Relaxed structures: ZrMn6Ge6

Films of ZrMn6Ge6 with (10-11) faces were cut to different thicknesses. Each has the bulk's composition, and bare surfaces. The in-plane lattice was held at the bulk's, and all atoms relaxed.

ZrMn6Ge6 (P6/mmm), spin-polarized, relaxed in PBEsol:
{"group": "P6/mmm", "cell": {"a": 5.047, "c": 8.01}, "sites": [["Ge", "2c", "1/3", "2/3", 0], ["Ge", "2d", "1/3", "2/3", 0.5], ["Ge", "2e", 0, 0, 0.34], ["Mn", "6i", 0, 0.5, 0.2491], ["Zr", "1a", 0, 0, 0]]}

ZrMn6Ge6 (P6/mmm), spin-polarized, relaxed in r2SCAN:
{"group": "P6/mmm", "cell": {"a": 5.109, "c": 8.15}, "sites": [["Ge", "2c", "1/3", "2/3", 0], ["Ge", "2d", "1/3", "2/3", 0.5], ["Ge", "2e", 0, 0, 0.3381], ["Mn", "6i", 0, 0.5, 0.2505], ["Zr", "1a", 0, 0, 0]]}

The (10-11) surface of ZrMn6Ge6 (P6/mmm), 3.8 Å film, spin-polarized, relaxed in PBEsol:
13
Lattice="5.0472 0 0 -2.5236 9.1246 0 0 0 15.6093" pbc="T T F"
Ge 2.524 4.375 6.313
Mn 0 3.875 6.545
Ge 0 1.414 6.62
Ge 0 6.386 7.087
Mn -1.207 8.554 7.158
Mn 1.207 8.554 7.158
Zr 2.524 2.094 7.805
Mn 1.317 4.758 8.452
Mn 3.73 4.758 8.452
Ge 2.524 6.926 8.522
Ge 0 2.774 8.99
Mn 0 0.312 9.064
Ge 0 8.937 9.296

The (10-11) surface of ZrMn6Ge6 (P6/mmm), 3.8 Å film, spin-polarized, relaxed in r2SCAN (doubtful):
13
Lattice="5.109 0 0 -2.5545 9.2738 0 0 0 15.6093" pbc="T T F"
Mn 0 3.909 6.31
Ge 2.554 4.41 6.317
Ge 0 1.427 6.639
Ge 0 6.441 7.043
Mn -1.259 8.622 7.002
Mn 1.259 8.622 7.002
Zr 2.554 2.128 7.805
Mn -1.296 4.908 8.608
Mn 1.296 4.908 8.608
Ge 2.554 7.089 8.566
Ge 0 2.83 8.971
Mn 0 0.347 9.299
Ge 0 9.12 9.292

The (10-11) surface of ZrMn6Ge6 (P6/mmm), 7.7 Å film, spin-polarized, relaxed in PBEsol:
26
Lattice="5.0472 0 0 -2.5236 9.1246 0 0 0 19.4462" pbc="T T F"
Ge 0 1.407 6.541
Ge 2.524 4.474 6.617
Mn 0 3.856 6.76
Ge 0 6.316 7.008
Mn -1.196 8.543 6.975
Mn 1.196 8.543 6.975
Zr 2.524 2.031 7.83
Ge 2.524 6.943 8.299
Mn -1.238 4.873 8.751
Mn 1.238 4.873 8.751
Mn 0 0.298 8.858
Ge 0 2.763 9.073
Ge 0 8.857 9.223
Ge 0 6.549 10.223
Ge 2.524 3.519 10.373
Mn 2.524 5.984 10.588
Mn 1.286 1.409 10.695
Mn 3.761 1.409 10.695
Ge 2.524 8.464 11.147
Zr 0 4.25 11.616
Ge 0 9.091 12.438
Mn -1.196 6.864 12.471
Mn 1.196 6.864 12.471
Mn 2.524 2.425 12.686
Ge 0 1.807 12.829
Ge 2.524 4.875 12.906

The (10-11) surface of ZrMn6Ge6 (P6/mmm), 7.7 Å film, spin-polarized, relaxed in r2SCAN (doubtful):
26
Lattice="5.109 0 0 -2.5545 9.2738 0 0 0 19.4462" pbc="T T F"
Ge 0 1.464 6.505
Ge 2.554 4.534 6.527
Mn 0 3.95 6.567
Mn -1.248 8.658 6.84
Mn 1.248 8.658 6.84
Ge 0 6.437 6.981
Zr 2.554 2.082 7.745
Ge 2.554 7.057 8.265
Mn -1.27 4.96 8.706
Mn 1.27 4.96 8.706
Mn 0 0.317 8.888
Ge 0 2.819 9.045
Ge 0 9.019 9.186
Ge 0 6.639 10.26
Ge 2.554 3.566 10.401
Mn 2.554 6.067 10.558
Mn 1.284 1.424 10.741
Mn 3.825 1.424 10.741
Ge 2.554 8.601 11.181
Zr 0 4.303 11.702
Ge 0 9.221 12.465
Mn -1.248 7.001 12.606
Mn 1.248 7.001 12.606
Ge 0 1.851 12.919
Mn 2.554 2.434 12.879
Ge 2.554 4.92 12.941

The (10-11) surface of ZrMn6Ge6 (P6/mmm), 11.5 Å film, spin-polarized, relaxed in PBEsol:
39
Lattice="5.0472 0 0 -2.5236 9.1246 0 0 0 23.2831" pbc="T T F"
Ge 0 1.42 6.494
Ge 2.524 4.498 6.644
Mn 0 3.87 6.776
Ge 0 6.324 7.049
Mn -1.21 8.542 6.951
Mn 1.21 8.542 6.951
Zr 2.524 2.033 7.828
Ge 2.524 6.955 8.335
Mn 0 0.321 8.798
Mn -1.235 4.89 8.784
Mn 1.235 4.89 8.784
Ge 0 2.767 9.061
Ge 0 8.855 9.202
Ge 0 6.577 10.334
Ge 2.524 3.49 10.36
Mn 2.524 5.942 10.648
Mn 1.26 1.406 10.702
Mn 3.788 1.406 10.702
Ge 2.524 8.402 11.001
Zr 0 4.188 11.642
Ge 0 9.099 12.282
Mn 2.524 2.434 12.635
Mn -1.26 6.97 12.581
Mn 1.26 6.97 12.581
Ge 0 1.799 12.949
Ge 2.524 4.886 12.923
Ge 2.524 8.645 14.081
Ge 0 5.608 14.222
Mn 1.235 3.486 14.499
Mn 3.812 3.486 14.499
Mn 0 8.055 14.485
Ge 2.524 1.42 14.948
Zr 2.524 6.343 15.455
Ge 0 2.051 16.234
Mn -1.314 8.958 16.332
Mn 1.314 8.958 16.332
Mn 0 4.505 16.507
Ge 2.524 3.878 16.639
Ge 0 6.955 16.789

The (10-11) surface of ZrMn6Ge6 (P6/mmm), 11.5 Å film, spin-polarized, relaxed in r2SCAN (doubtful):
39
Lattice="5.109 0 0 -2.5545 9.2738 0 0 0 23.2831" pbc="T T F"
Ge 0 1.466 6.438
Mn 0 3.958 6.525
Ge 2.554 4.55 6.516
Mn -1.244 8.644 6.773
Mn 1.244 8.644 6.773
Ge 0 6.445 6.982
Zr 2.554 2.071 7.687
Ge 2.554 7.097 8.326
Mn -1.267 4.996 8.7
Mn 1.267 4.996 8.7
Mn 0 0.335 8.802
Ge 0 2.829 8.992
Ge 0 9.022 9.123
Ge 2.554 3.547 10.319
Ge 0 6.678 10.31
Mn 1.272 1.43 10.69
Mn 3.837 1.43 10.69
Mn 2.554 6.037 10.653
Ge 2.554 8.542 11.012
Zr 0 4.256 11.642
Ge 0 9.244 12.272
Mn 2.554 2.475 12.63
Mn -1.272 7.083 12.593
Mn 1.272 7.083 12.593
Ge 0 1.834 12.973
Ge 2.554 4.966 12.965
Ge 2.554 8.765 14.16
Ge 0 5.683 14.291
Mn 0 8.177 14.482
Mn 1.267 3.516 14.583
Mn 3.842 3.516 14.583
Ge 2.554 1.415 14.957
Zr 2.554 6.442 15.596
Ge 0 2.067 16.302
Mn -1.311 9.143 16.51
Mn 1.311 9.143 16.51
Ge 2.554 3.962 16.767
Mn 0 4.555 16.758
Ge 0 7.046 16.845
